Relaxed structures from a DFT study of Cr on As's site in As2Te3 (C2/m)

They can include metastable forms and reference structures, such as a clean host or a free molecule. Learned potentials proposed many of the starting structures, and made any amorphous part.

A periodic cell (As19CrTe30, charge +3), relaxed in r2SCAN+rVV10:
50
Lattice="-0.8559 0 9.9521 7.3066 -10.0542 0.0239 7.3066 10.0542 0.0239" pbc="T T T"
Te 5.314 -2.004 0.238
Te 5.32 2.009 0.235
Te 5.416 -6.039 0.368
Te 12.712 0.005 0.373
Te 5.424 6.05 0.364
As 2.813 -2.11 1.326
As 2.821 2.11 1.313
As 10.112 0 1.43
As 10.155 -3.933 1.493
As 10.145 3.935 1.491
Te 7.552 -0.002 2.702
Te 7.606 -4.069 2.857
Te 7.593 4.073 2.858
Te 7.761 -8.269 3.255
Te 3.834 -4.019 3.257
Te 3.733 0.006 3.288
Te 3.843 4.024 3.264
Te 7.762 8.272 3.264
Te 10.988 -1.985 3.38
Te 10.98 1.996 3.377
As 8.526 -1.976 4.266
As 8.518 1.977 4.262
As 8.785 -6.012 4.407
As 8.779 6.003 4.413
Cr 1.77 0.006 4.62
As 5.115 -1.964 5.614
As 5.11 1.973 5.607
As 5.17 6.075 5.65
As 5.174 -6.068 5.66
As 12.527 0.01 5.785
Te 2.508 -1.876 6.381
Te 2.505 1.878 6.379
Te 10.017 -3.974 6.592
Te 10.012 3.979 6.589
Te 10.057 0.006 6.676
Te 6.187 3.974 7.043
Te 6.183 -3.969 7.058
Te 6.138 0.002 7.109
Te 6.232 -8.011 7.222
Te 6.234 8.028 7.209
As 3.561 -4.197 8.577
As 10.882 -1.938 8.621
As 3.447 -0.004 8.598
As 10.876 1.948 8.627
As 3.575 4.204 8.574
Te 0.97 0.008 9.611
Te 8.322 2.006 9.649
Te 8.35 -5.967 9.658
Te 8.329 -2.007 9.651
Te 8.339 5.976 9.659

A periodic cell (As19CrTe30, charge +3, net moment 2 μB), relaxed in r2SCAN+rVV10 with forces of up to 0.20 eV/Å left:
50
Lattice="-0.8559 0 9.9521 7.3066 -10.0542 0.0239 7.3066 10.0542 0.0239" pbc="T T T"
Te 5.349 -1.989 0.249
Te 5.353 2.001 0.247
Te 5.435 -6.032 0.385
Te 12.728 0.017 0.396
Te 5.444 6.052 0.391
As 2.798 -2.016 1.373
As 10.125 -0.003 1.448
As 2.809 2.021 1.38
As 10.158 -4.001 1.482
As 10.148 4 1.479
Te 7.521 -0.005 2.675
Te 7.553 -4.051 2.782
Te 7.548 4.046 2.785
Te 7.627 -8.187 3.065
Te 7.62 8.192 3.062
Te 3.72 -0.003 3.209
Te 3.719 -4.018 3.29
Te 3.722 4.012 3.302
Te 10.948 -1.992 3.411
Te 10.943 1.986 3.414
As 8.468 -1.99 4.244
As 8.467 1.99 4.248
As 8.597 -6.024 4.326
As 8.592 6.031 4.322
Cr 1.571 0 4.655
As 5.203 1.982 5.646
As 5.252 -6.056 5.694
As 5.213 -1.974 5.65
As 5.247 6.069 5.692
As 12.56 0.002 5.778
Te 2.644 -1.961 6.422
Te 2.642 1.971 6.427
Te 10.084 -3.966 6.599
Te 10.082 3.995 6.584
Te 10.085 0.007 6.682
Te 6.207 -3.97 7.142
Te 6.197 3.982 7.134
Te 6.291 -8.033 7.214
Te 6.224 0.003 7.155
Te 6.297 8.046 7.212
As 3.53 0.005 8.538
As 3.586 -4.155 8.618
As 10.912 -1.945 8.644
As 10.898 1.954 8.634
As 3.597 4.169 8.62
Te 1 0.002 9.587
Te 8.346 1.995 9.65
Te 8.332 5.938 9.647
Te 8.339 -5.952 9.658
Te 8.351 -2.011 9.653

A periodic cell (As19CrTe30, charge +1, net moment 2 μB), relaxed in r2SCAN+rVV10 with forces of up to 0.10 eV/Å left:
50
Lattice="-0.8559 0 9.9521 7.3066 -10.0542 0.0239 7.3066 10.0542 0.0239" pbc="T T T"
Te 5.37 -2.004 0.273
Te 5.375 2.014 0.273
Te 5.421 -6.012 0.375
Te 12.732 0.006 0.391
Te 5.424 6.026 0.375
As 2.841 -1.987 1.423
As 10.163 0 1.427
As 2.845 1.993 1.426
As 10.152 -4.013 1.461
As 10.15 4.016 1.464
Te 7.546 0 2.66
Te 7.556 -4.049 2.765
Te 7.552 4.051 2.766
Te 7.641 -8.184 3.081
Te 7.637 8.19 3.083
Te 3.725 -4.033 3.338
Te 3.748 -0.002 3.283
Te 3.729 4.038 3.336
Te 10.967 -1.983 3.393
Te 10.966 1.987 3.391
As 8.494 -1.993 4.221
As 8.494 1.993 4.22
As 8.59 -6.015 4.331
As 8.583 6.018 4.329
Cr 1.579 -0.002 4.701
As 5.166 -1.978 5.613
As 5.16 1.985 5.611
As 5.214 -6.041 5.695
As 5.212 6.052 5.693
As 12.529 0.006 5.76
Te 2.612 -1.956 6.444
Te 2.608 1.962 6.44
Te 10.062 -3.96 6.609
Te 10.06 3.967 6.605
Te 10.073 0.005 6.68
Te 6.196 -3.958 7.11
Te 6.204 0.003 7.1
Te 6.197 3.966 7.102
Te 6.291 -8.043 7.187
Te 6.289 8.056 7.185
As 3.561 -4.135 8.614
As 10.899 -1.961 8.623
As 3.558 0.004 8.591
As 10.896 1.971 8.623
As 3.568 4.139 8.618
Te 8.359 -2.009 9.625
Te 1.029 0.003 9.625
Te 8.359 2.009 9.627
Te 8.355 -5.975 9.669
Te 8.349 5.972 9.667

A periodic cell (As19CrTe30, charge -1, net moment 4 μB), relaxed in r2SCAN+rVV10 with forces of up to 0.11 eV/Å left:
50
Lattice="-0.8559 0 9.9521 7.3066 -10.0542 0.0239 7.3066 10.0542 0.0239" pbc="T T T"
Te 5.408 -6.006 0.346
Te 5.317 -2.004 0.315
Te 12.738 0.003 0.34
Te 5.318 2.01 0.313
Te 5.407 6.013 0.347
As 10.12 -4.03 1.385
As 10.181 0.004 1.429
As 10.12 4.034 1.386
As 2.821 -1.941 1.541
As 2.823 1.944 1.543
Te 7.598 0.001 2.736
Te 7.536 -3.998 2.766
Te 7.533 4.002 2.762
Te 7.59 -8.161 3.073
Te 7.587 8.163 3.071
Te 3.871 0.001 3.205
Te 3.684 -4.031 3.343
Te 11.06 -2.003 3.323
Te 11.054 2.01 3.326
Te 3.689 4.033 3.345
As 8.614 -2.01 4.232
As 8.608 2.013 4.229
As 8.533 -5.997 4.3
As 8.527 5.998 4.299
Cr 1.569 -0.004 4.725
As 5.144 -1.987 5.643
As 5.136 1.996 5.638
As 5.245 -6.023 5.722
As 5.244 6.031 5.721
As 12.648 0.007 5.8
Te 2.594 -1.959 6.464
Te 2.588 1.963 6.465
Te 10.085 -3.973 6.555
Te 10.15 0.005 6.602
Te 10.084 3.98 6.556
Te 6.213 -3.934 7.13
Te 6.191 0.006 7.1
Te 6.211 3.939 7.127
Te 6.301 -8.012 7.263
Te 6.3 8.023 7.259
As 3.529 -4.064 8.639
As 10.884 -1.97 8.57
As 3.481 0.002 8.614
As 10.882 1.978 8.569
As 3.529 4.07 8.641
Te 8.324 -6.003 9.638
Te 8.349 -1.985 9.602
Te 8.347 1.989 9.598
Te 8.323 6.005 9.635
Te 0.994 0.002 9.669

A periodic cell (As19CrTe30, charge -3, net moment 2 μB), relaxed in r2SCAN+rVV10 with forces of up to 0.17 eV/Å left:
50
Lattice="-0.8559 0 9.9521 7.3066 -10.0542 0.0239 7.3066 10.0542 0.0239" pbc="T T T"
Te 5.382 -2.036 0.217
Te 12.65 0 0.234
Te 5.386 2.045 0.196
Te 5.356 -6.045 0.281
Te 5.351 6.056 0.291
As 2.912 -1.884 1.43
As 2.926 1.886 1.435
As 10.097 -4.006 1.516
As 10.117 3.988 1.54
As 10.169 0.022 1.723
Te 7.602 -4.056 2.921
Te 7.612 4.048 2.939
Te 7.677 0.015 2.978
Te 7.74 -8.278 3.096
Te 7.708 8.269 3.083
Te 3.925 0 3.222
Te 11.219 -2.015 3.304
Te 11.315 2.023 3.253
Te 3.792 -3.973 3.362
Te 3.801 3.974 3.351
As 8.666 -6.073 4.359
As 8.654 6.085 4.361
As 8.56 -2.081 4.568
As 8.573 2.085 4.6
Cr 1.711 -0.004 4.701
As 5.955 -2.008 5.524
As 6.025 2.027 5.514
As 4.88 -6.092 5.573
As 12.102 0.009 5.609
As 4.911 6.086 5.572
Te 2.729 -1.874 6.355
Te 2.704 1.869 6.361
Te 9.738 -4.013 6.545
Te 9.66 0.002 6.647
Te 9.72 4.02 6.564
Te 5.98 -8.07 7.008
Te 6.253 -4.137 7.015
Te 6.257 4.156 7.029
Te 6.016 8.078 6.985
Te 6.333 0.007 7.239
As 3.402 0.016 8.235
As 10.706 1.994 8.644
As 3.498 -3.999 8.684
As 10.702 -1.983 8.654
As 3.5 4.008 8.668
Te 1.021 -0.002 9.614
Te 8.317 -6.086 9.674
Te 8.313 6.086 9.671
Te 8.226 -2.042 9.77
Te 8.232 2.039 9.782

A periodic cell (As19CrTe30, charge -3, net moment 4 μB), relaxed in r2SCAN+rVV10 with forces of up to 0.11 eV/Å left:
50
Lattice="-0.8559 0 9.9521 7.3066 -10.0542 0.0239 7.3066 10.0542 0.0239" pbc="T T T"
Te 5.4 -2.029 0.243
Te 5.395 2.032 0.231
Te 5.323 -6.047 0.269
Te 12.574 0.003 0.281
Te 5.328 6.052 0.264
As 10.107 -4.014 1.494
As 2.943 -1.909 1.478
As 2.941 1.913 1.481
As 10.104 4.013 1.501
As 10.145 0.007 1.726
Te 7.594 -4.06 2.925
Te 7.586 4.062 2.933
Te 7.608 0.005 2.959
Te 7.731 -8.252 3.103
Te 7.721 8.256 3.105
Te 11.297 -2.011 3.216
Te 11.304 2.018 3.208
Te 3.917 0.003 3.275
Te 3.788 -4.007 3.357
Te 3.797 4.007 3.354
As 8.652 -6.061 4.364
As 8.643 6.069 4.369
As 8.54 -2.067 4.562
As 8.533 2.066 4.565
Cr 1.692 0.001 4.723
As 6.038 -1.999 5.532
As 6.039 2.009 5.53
As 4.917 -6.081 5.597
As 12.127 0.005 5.587
As 4.927 6.089 5.594
Te 2.671 -1.907 6.393
Te 2.656 1.909 6.404
Te 9.756 -4.008 6.543
Te 9.678 0.001 6.606
Te 9.749 4.017 6.551
Te 5.99 -8.083 7.007
Te 6.301 -4.145 7.045
Te 6.296 4.152 7.049
Te 6.001 8.097 6.998
Te 6.433 0.004 7.25
As 3.38 0.005 8.229
As 10.657 -1.995 8.627
As 10.649 2.004 8.623
As 3.515 -3.964 8.669
As 3.508 3.968 8.664
Te 1.066 0 9.63
Te 8.331 -6.095 9.661
Te 8.202 -2.063 9.732
Te 8.195 2.066 9.735
Te 8.335 6.102 9.656

A periodic cell (As19CrTe30, charge -2, net moment 5 μB), relaxed in r2SCAN+rVV10 with forces of up to 0.13 eV/Å left:
50
Lattice="-0.8559 0 9.9521 7.3066 -10.0542 0.0239 7.3066 10.0542 0.0239" pbc="T T T"
Te 5.294 -2.017 0.339
Te 12.72 0.004 0.347
Te 5.293 2.024 0.339
Te 5.396 -6.011 0.362
Te 5.393 6.017 0.361
As 10.102 -4.023 1.372
As 10.167 0.003 1.41
As 10.107 4.029 1.374
As 2.788 -1.945 1.542
As 2.789 1.948 1.543
Te 7.481 -3.997 2.737
Te 7.549 0.002 2.702
Te 7.483 3.999 2.736
Te 7.539 -8.205 3.072
Te 7.539 8.208 3.075
Te 3.817 0.003 3.198
Te 10.993 -1.999 3.319
Te 10.992 2.007 3.318
Te 3.617 -4.038 3.354
Te 3.616 4.042 3.353
As 8.543 -2.009 4.198
As 8.545 2.014 4.199
As 8.452 -5.994 4.264
As 8.452 5.996 4.263
Cr 1.543 0 4.76
As 5.22 -1.968 5.691
As 5.211 1.974 5.686
As 5.353 -6.006 5.786
As 12.831 0.003 5.842
As 5.351 6.012 5.784
Te 10.153 -3.969 6.514
Te 2.646 -1.958 6.458
Te 2.64 1.961 6.459
Te 10.153 3.978 6.516
Te 10.272 0.003 6.552
Te 6.237 0.008 7.147
Te 6.254 -3.9 7.17
Te 6.251 3.903 7.166
Te 6.358 -8.003 7.3
Te 6.359 8.01 7.3
As 10.889 -1.963 8.541
As 10.887 1.97 8.538
As 3.47 0.002 8.614
As 3.534 -4.063 8.653
As 3.531 4.068 8.652
Te 8.309 -5.99 9.614
Te 8.343 -1.973 9.561
Te 0.975 0.001 9.646
Te 8.342 1.979 9.559
Te 8.31 5.994 9.613

A periodic cell (As19CrTe30, net moment 3 μB), relaxed in r2SCAN+rVV10 with forces of up to 0.14 eV/Å left:
50
Lattice="-0.8559 0 9.9521 7.3066 -10.0542 0.0239 7.3066 10.0542 0.0239" pbc="T T T"
Te 5.378 -2 0.293
Te 5.379 2.007 0.293
Te 5.406 -6.025 0.363
Te 12.712 0.003 0.36
Te 5.411 6.034 0.36
As 10.126 -4.032 1.422
As 10.166 0.002 1.417
As 10.119 4.038 1.421
As 2.871 -1.962 1.515
As 2.872 1.97 1.512
Te 7.548 0 2.675
Te 7.537 4.047 2.746
Te 7.546 -4.043 2.752
Te 7.639 -8.185 3.091
Te 7.635 8.188 3.09
Te 3.711 -4.051 3.343
Te 3.777 0 3.345
Te 3.72 4.054 3.344
Te 10.986 -1.994 3.355
Te 10.978 1.999 3.353
As 8.529 -2.001 4.209
As 8.521 2.004 4.205
As 8.572 -6.004 4.324
As 8.561 6.003 4.32
Cr 1.567 -0.002 4.732
As 5.183 -1.975 5.626
As 5.176 1.982 5.623
As 5.231 -6.026 5.71
As 12.514 0.007 5.742
As 5.227 6.034 5.707
Te 2.628 -1.967 6.442
Te 2.622 1.968 6.442
Te 10.065 -3.974 6.58
Te 10.069 0.006 6.638
Te 10.068 3.979 6.579
Te 6.217 -3.95 7.123
Te 6.226 0.004 7.106
Te 6.215 3.954 7.116
Te 6.288 -8.047 7.187
Te 6.287 8.06 7.178
As 3.553 -4.105 8.641
As 10.867 -1.968 8.581
As 3.534 0.002 8.617
As 10.867 1.978 8.581
As 3.558 4.111 8.64
Te 8.342 -2.005 9.592
Te 8.342 2.009 9.593
Te 8.355 -6.022 9.676
Te 1.034 0.004 9.666
Te 8.35 6.027 9.673

A periodic cell (As19CrTe30, charge +2, net moment 1 μB), relaxed in r2SCAN+rVV10 with forces of up to 0.16 eV/Å left:
50
Lattice="-0.8559 0 9.9521 7.3066 -10.0542 0.0239 7.3066 10.0542 0.0239" pbc="T T T"
Te 5.361 -1.997 0.269
Te 5.369 2.002 0.268
Te 5.432 -6.042 0.384
Te 12.729 0.008 0.391
Te 5.442 6.051 0.383
As 2.823 -2.018 1.396
As 10.139 0.004 1.445
As 2.833 2.025 1.394
As 10.162 -3.996 1.484
As 10.152 3.999 1.482
Te 7.535 -0.001 2.682
Te 7.56 -4.045 2.774
Te 7.549 4.051 2.772
Te 7.653 -8.192 3.082
Te 7.64 8.201 3.083
Te 3.726 -4.019 3.319
Te 3.752 0.002 3.251
Te 3.737 4.025 3.321
Te 10.962 -1.996 3.406
Te 10.955 2.005 3.407
As 8.489 -1.996 4.24
As 8.48 1.999 4.238
As 8.602 -6.019 4.331
As 8.591 6.024 4.33
Cr 1.604 0 4.679
As 5.202 -1.974 5.646
As 5.198 1.98 5.643
As 5.239 -6.047 5.702
As 5.233 6.057 5.698
As 12.544 0.005 5.773
Te 2.641 -1.962 6.434
Te 2.64 1.97 6.436
Te 10.075 -3.986 6.607
Te 10.075 3.993 6.599
Te 10.081 0.005 6.676
Te 6.212 -3.968 7.139
Te 6.207 3.975 7.133
Te 6.294 -8.041 7.205
Te 6.221 0 7.15
Te 6.295 8.05 7.2
As 3.581 -4.152 8.627
As 10.898 -1.944 8.628
As 3.537 0.002 8.571
As 10.895 1.954 8.627
As 3.587 4.162 8.625
Te 8.352 -2.003 9.649
Te 1.018 0.006 9.613
Te 8.349 2.006 9.648
Te 8.341 -5.961 9.665
Te 8.339 5.965 9.662

A periodic cell (As19CrTe30, charge -4, net moment 3 μB), relaxed in r2SCAN+rVV10:
50
Lattice="-0.8559 0 9.9521 7.3066 -10.0542 0.0239 7.3066 10.0542 0.0239" pbc="T T T"
Te 5.418 -2.037 0.212
Te 12.598 0.005 0.22
Te 5.411 2.043 0.203
Te 5.325 -6.049 0.258
Te 5.329 6.054 0.251
As 10.113 -3.97 1.528
As 2.942 -1.896 1.462
As 2.936 1.9 1.458
As 10.106 3.977 1.53
As 10.158 0.002 1.758
Te 7.61 -4.056 2.947
Te 7.6 4.064 2.949
Te 7.651 0.005 3
Te 7.776 -8.268 3.09
Te 7.776 8.273 3.092
Te 11.37 -2 3.175
Te 11.363 2.006 3.18
Te 3.818 -4.003 3.349
Te 3.936 0.006 3.254
Te 3.825 4.004 3.348
As 8.683 -6.063 4.357
As 8.679 6.071 4.363
As 8.547 2.073 4.641
As 8.564 -2.074 4.652
Cr 1.726 0.003 4.712
As 6.101 -2.039 5.517
As 6.085 2.043 5.514
As 4.886 -6.089 5.578
As 12.036 0.003 5.59
As 4.89 6.092 5.573
Te 2.655 -1.89 6.397
Te 2.648 1.89 6.402
Te 9.72 -4.022 6.551
Te 9.589 0.001 6.642
Te 9.719 4.03 6.558
Te 5.961 -8.097 6.977
Te 6.294 -4.19 7.031
Te 6.284 4.192 7.03
Te 5.969 8.104 6.972
Te 6.331 0.005 7.241
As 3.367 0.003 8.208
As 10.659 -1.996 8.643
As 10.652 2.007 8.64
As 3.481 -3.96 8.677
As 3.475 3.964 8.671
Te 8.301 -6.12 9.665
Te 8.196 -2.07 9.745
Te 1.03 -0.001 9.675
Te 8.191 2.075 9.743
Te 8.303 6.126 9.667

A periodic cell (As19CrTe30, charge +3), relaxed in r2SCAN+rVV10:
50
Lattice="-0.8559 0 9.9521 7.3066 -10.0542 0.0239 7.3066 10.0542 0.0239" pbc="T T T"
Te 5.455 -1.912 0.22
Te 5.454 1.914 0.212
Te 5.386 -6.117 0.37
Te 12.664 0 0.423
Te 5.393 6.119 0.364
As 10.132 -3.891 1.359
As 10.138 -0.001 1.44
As 10.122 3.89 1.357
As 3.063 -2.153 1.524
As 3.063 2.159 1.514
Te 7.28 -0.003 2.575
Te 7.359 -4.066 2.659
Te 7.352 4.06 2.651
Te 7.58 -8.058 2.841
Te 7.58 8.054 2.837
Te 3.661 -4.04 3.441
Te 3.667 4.028 3.446
Te 10.761 -2.034 3.463
Te 3.779 -0.006 3.51
Te 10.756 2.034 3.458
As 8.21 -2.019 4.125
As 8.206 2.016 4.121
As 8.447 -6.034 4.317
As 1.297 -0.001 4.337
As 8.44 6.026 4.311
As 5.195 -2.077 5.621
As 5.197 2.075 5.623
As 5.347 -6.054 5.765
As 12.684 0.006 5.758
As 5.348 6.06 5.759
Te 10.19 0.002 6.535
Te 10.143 -4.031 6.626
Te 10.142 4.038 6.639
Te 2.825 -1.897 6.795
Te 2.823 1.89 6.788
Te 6.305 -4.025 7.182
Te 5.959 -0.003 7.231
Te 6.305 4.028 7.177
Te 6.326 -8.069 7.294
Te 6.324 8.076 7.289
As 10.934 -1.916 8.545
As 10.933 1.919 8.55
As 3.605 -4.153 8.561
Cr 3.604 -0.006 8.572
As 3.614 4.155 8.551
Te 8.38 -1.983 9.574
Te 1.426 -0.004 9.65
Te 8.377 1.969 9.572
Te 8.418 -6.066 9.683
Te 8.411 6.065 9.682

A periodic cell (As19CrTe30, charge +3, atomic moments summing to 1.3 μB), relaxed in r2SCAN+rVV10:
50
Lattice="-0.8559 0 9.9521 7.3066 -10.0542 0.0239 7.3066 10.0542 0.0239" pbc="T T T"
Te 5.457 -1.938 0.253
Te 5.458 1.929 0.258
Te 5.373 -6.098 0.386
Te 12.636 -0.001 0.41
Te 5.378 6.102 0.388
As 10.121 -3.923 1.371
As 10.091 0.002 1.411
As 10.117 3.92 1.371
As 3.018 -2.11 1.522
As 3.013 2.103 1.515
Te 7.346 -4.05 2.628
Te 7.278 0 2.584
Te 7.341 4.051 2.633
Te 7.565 -8.052 2.787
Te 7.574 8.048 2.789
Te 3.628 -4.061 3.438
Te 10.756 -1.979 3.418
Te 10.755 1.982 3.416
Te 3.628 4.064 3.436
Te 3.737 0.002 3.517
As 8.216 -2.011 4.105
As 8.214 2.009 4.105
As 8.414 -6.018 4.275
As 1.233 0 4.297
As 8.411 6.013 4.282
As 5.246 -2.074 5.665
As 5.262 2.077 5.676
As 5.387 -6.053 5.793
As 12.717 0.001 5.816
As 5.384 6.047 5.796
Te 10.182 -4.037 6.611
Te 10.2 -0.002 6.567
Te 10.183 4.027 6.606
Te 2.842 -1.915 6.76
Te 2.853 1.916 6.76
Te 6.342 -4.006 7.211
Te 6.026 -0.003 7.246
Te 6.352 4.008 7.223
Te 6.337 -8.061 7.335
Te 6.336 8.061 7.33
As 10.911 -1.952 8.542
As 3.633 -4.112 8.572
Cr 3.612 -0.002 8.553
As 10.915 1.949 8.55
As 3.641 4.113 8.58
Te 8.357 -2.013 9.546
Te 8.357 2.01 9.547
Te 8.432 -6.079 9.666
Te 1.364 -0.001 9.682
Te 8.43 6.078 9.666

A periodic cell (As19CrTe30, charge +1), relaxed in r2SCAN+rVV10:
50
Lattice="-0.8559 0 9.9521 7.3066 -10.0542 0.0239 7.3066 10.0542 0.0239" pbc="T T T"
Te 5.395 -1.892 0.211
Te 5.398 1.916 0.208
Te 5.371 -6.049 0.378
Te 12.664 0.012 0.426
Te 5.367 6.071 0.371
As 10.114 -3.941 1.377
As 10.147 0.02 1.44
As 10.132 3.977 1.408
As 2.96 -2.026 1.472
As 2.984 2.04 1.5
Te 7.339 0.018 2.637
Te 7.388 -4.041 2.677
Te 7.394 4.07 2.692
Te 7.555 -8.043 2.817
Te 7.559 8.065 2.818
Te 3.681 -4.022 3.425
Te 10.821 -2.007 3.431
Te 10.825 2.025 3.43
Te 3.677 4.045 3.436
Te 3.733 0.007 3.451
As 8.292 -2.009 4.148
As 8.297 2.032 4.157
As 8.489 -6.024 4.295
As 1.25 0.014 4.3
As 8.501 6.051 4.303
As 5.227 2.135 5.642
As 5.267 -2.111 5.683
As 5.296 -6.05 5.77
As 12.601 0.018 5.794
As 5.295 6.087 5.76
Te 10.119 -3.997 6.633
Te 10.129 0.012 6.614
Te 10.119 4.021 6.632
Te 2.842 -1.863 6.74
Te 2.822 1.879 6.742
Te 6.299 -4.036 7.229
Te 5.989 0.024 7.247
Te 6.29 4.051 7.19
Te 6.285 -8.049 7.291
Te 6.288 8.08 7.283
Cr 3.625 0.019 8.481
As 3.584 -4.078 8.59
As 10.899 -1.942 8.579
As 10.893 1.975 8.582
As 3.575 4.116 8.582
Te 8.361 -1.989 9.602
Te 1.343 0.012 9.605
Te 8.361 2.021 9.614
Te 8.382 -6.066 9.673
Te 8.382 6.081 9.669

A periodic cell (As19CrTe30, charge +1, atomic moments summing to 1.9 μB), relaxed in r2SCAN+rVV10:
50
Lattice="-0.8559 0 9.9521 7.3066 -10.0542 0.0239 7.3066 10.0542 0.0239" pbc="T T T"
Te 5.435 -1.948 0.292
Te 5.437 1.947 0.29
Te 5.386 -6.063 0.376
Te 12.69 -0.002 0.443
Te 5.393 6.068 0.374
As 10.157 -3.979 1.397
As 10.157 -0.004 1.434
As 10.148 3.975 1.395
As 2.944 -1.993 1.457
As 2.947 2.002 1.453
Te 7.348 -0.004 2.613
Te 7.405 -4.071 2.681
Te 7.404 4.071 2.683
Te 7.522 -8.038 2.793
Te 7.522 8.037 2.797
Te 3.69 -4.053 3.436
Te 3.688 -0.001 3.45
Te 3.69 4.049 3.434
Te 10.814 -2.001 3.463
Te 10.812 1.993 3.457
As 8.29 -2.017 4.14
As 8.288 2.011 4.137
As 8.512 -6.046 4.285
As 1.187 0.001 4.257
As 8.514 6.045 4.289
As 5.221 -2.105 5.636
As 5.243 2.097 5.652
As 5.301 -6.052 5.781
As 12.636 0.005 5.794
As 5.312 6.051 5.785
Te 10.153 0.003 6.608
Te 10.146 -3.998 6.652
Te 2.819 -1.938 6.693
Te 2.831 1.936 6.694
Te 10.137 3.995 6.656
Te 6.303 -4.018 7.211
Te 6.077 -0.009 7.169
Te 6.316 4.019 7.222
Te 6.311 -8.06 7.281
Te 6.311 8.066 7.279
Cr 3.674 -0.002 8.477
As 3.619 -4.076 8.582
As 10.915 -1.975 8.572
As 10.919 1.979 8.579
As 3.63 4.08 8.583
Te 8.375 -2.006 9.599
Te 8.375 1.996 9.602
Te 8.409 -6.051 9.653
Te 1.243 -0.002 9.657
Te 8.403 6.047 9.656

A periodic cell (As19CrTe30, charge -1), relaxed in r2SCAN+rVV10:
50
Lattice="-0.8559 0 9.9521 7.3066 -10.0542 0.0239 7.3066 10.0542 0.0239" pbc="T T T"
Te 5.45 1.76 0.104
Te 5.432 -1.967 0.18
Te 5.413 6.014 0.336
Te 5.396 -6.103 0.415
Te 12.611 -0.03 0.392
As 3.019 1.864 1.311
As 10.212 -4.123 1.407
As 2.979 -2.007 1.381
As 10.101 -0.03 1.438
As 10.148 4.047 1.526
Te 7.458 -4.111 2.718
Te 7.439 4.051 2.688
Te 7.534 -8.107 2.771
Te 7.391 -0.048 2.763
Te 7.525 8.087 2.767
Te 3.699 -4.03 3.422
Te 10.885 -2.03 3.421
Te 3.783 -0.058 3.411
Te 10.901 1.992 3.444
Te 3.753 3.98 3.352
As 8.565 -6.118 4.229
As 8.407 -2.099 4.228
As 1.306 -0.038 4.232
As 8.373 2.026 4.186
As 8.543 6.115 4.258
As 5.065 6.109 5.623
As 12.471 0.06 5.716
As 5.59 2.238 5.69
As 5.293 -6.019 5.785
As 4.886 -1.556 6.288
Te 9.946 -4.069 6.649
Te 10.021 0.005 6.626
Te 3.115 1.778 6.617
Te 10.099 3.999 6.645
Te 2.345 -2.034 6.901
Te 6.123 8.072 7.126
Te 6.332 4.285 7.162
Te 6.23 -8.097 7.254
Te 6.211 -4.014 7.251
Te 6.481 0.345 7.362
Cr 3.925 -0.287 8.137
As 3.645 3.972 8.512
As 10.816 -2.002 8.577
As 10.784 1.946 8.574
As 3.663 -4.2 8.663
Te 1.515 -0.062 9.436
Te 8.445 -6.139 9.606
Te 8.324 -2.055 9.65
Te 8.293 2.038 9.668
Te 8.392 5.998 9.714

A periodic cell (As19CrTe30, charge -1, atomic moments summing to 2.1 μB), relaxed in r2SCAN+rVV10:
50
Lattice="-0.8559 0 9.9521 7.3066 -10.0542 0.0239 7.3066 10.0542 0.0239" pbc="T T T"
Te 5.436 -1.952 0.289
Te 5.44 1.948 0.284
Te 5.363 -6.074 0.399
Te 5.372 6.075 0.391
Te 12.604 0.002 0.461
As 10.145 -4.044 1.424
As 2.952 -1.978 1.408
As 10.07 0 1.445
As 2.956 1.978 1.406
As 10.133 4.043 1.428
Te 7.385 -4.112 2.685
Te 7.31 -0.008 2.669
Te 7.376 4.108 2.683
Te 7.507 -8.05 2.755
Te 7.503 8.052 2.752
Te 3.676 -4.056 3.375
Te 10.798 -2.015 3.439
Te 3.671 -0.003 3.434
Te 10.786 2.016 3.444
Te 3.688 4.053 3.379
As 8.288 -2.05 4.141
As 8.274 2.044 4.138
As 1.181 0.001 4.214
As 8.517 -6.081 4.255
As 8.507 6.082 4.251
As 5.354 -2.18 5.738
As 5.359 2.168 5.737
As 5.344 -6.109 5.819
As 12.606 0.003 5.817
As 5.341 6.112 5.814
Te 10.155 -4.009 6.635
Te 10.131 0.002 6.614
Te 10.157 4.011 6.634
Te 2.898 -1.949 6.673
Te 2.901 1.944 6.671
Te 6.175 -0.006 7.139
Te 6.295 -8.094 7.31
Te 6.349 -4.1 7.282
Te 6.35 4.102 7.27
Te 6.295 8.097 7.307
Cr 3.753 -0.003 8.454
As 3.617 -4.092 8.576
As 10.842 -1.969 8.612
As 10.841 1.973 8.619
As 3.626 4.088 8.574
Te 8.401 -6.068 9.62
Te 8.323 -2.009 9.613
Te 1.293 -0.001 9.588
Te 8.319 2.005 9.611
Te 8.393 6.065 9.62

A periodic cell (As19CrTe30, charge -3), relaxed in r2SCAN+rVV10:
50
Lattice="-0.8559 0 9.9521 7.3066 -10.0542 0.0239 7.3066 10.0542 0.0239" pbc="T T T"
Te 5.471 -1.95 0.135
Te 5.477 1.743 0.081
Te 5.381 6.039 0.329
Te 5.4 -6.085 0.412
Te 12.596 -0.057 0.4
As 3.004 -2.033 1.309
As 3.057 1.811 1.319
As 10.187 -4.122 1.372
As 10.075 -0.023 1.434
As 10.178 4.065 1.528
Te 7.481 4.099 2.72
Te 7.614 -8.094 2.789
Te 7.491 -4.138 2.806
Te 7.419 -0.03 2.832
Te 7.549 8.037 2.855
Te 3.782 -4.018 3.423
Te 10.897 -2.028 3.407
Te 3.821 -0.069 3.413
Te 3.825 3.992 3.356
Te 10.909 1.997 3.459
As 8.37 2.055 4.208
As 8.64 -6.166 4.269
As 8.449 -2.113 4.287
As 1.352 -0.079 4.294
As 8.64 6.13 4.334
As 5.558 2.264 5.602
As 4.935 6.116 5.573
As 12.409 0.034 5.718
As 5.305 -6.049 5.786
As 4.799 -1.464 6.308
Te 9.959 0.018 6.638
Te 3.099 1.793 6.624
Te 10.095 3.996 6.641
Te 9.84 -4.081 6.675
Te 2.238 -2.048 6.802
Te 6.283 4.306 7.056
Te 6.233 -8.147 7.227
Te 6.236 -4.077 7.215
Te 6.024 8.03 7.152
Te 6.441 0.436 7.329
Cr 3.923 -0.245 8.098
As 3.628 3.92 8.524
As 3.715 -4.188 8.618
As 10.768 -2.012 8.561
As 10.818 1.989 8.622
Te 1.512 -0.076 9.411
Te 8.446 -6.182 9.601
Te 8.252 -2.036 9.689
Te 8.339 2.089 9.704
Te 8.412 5.998 9.663
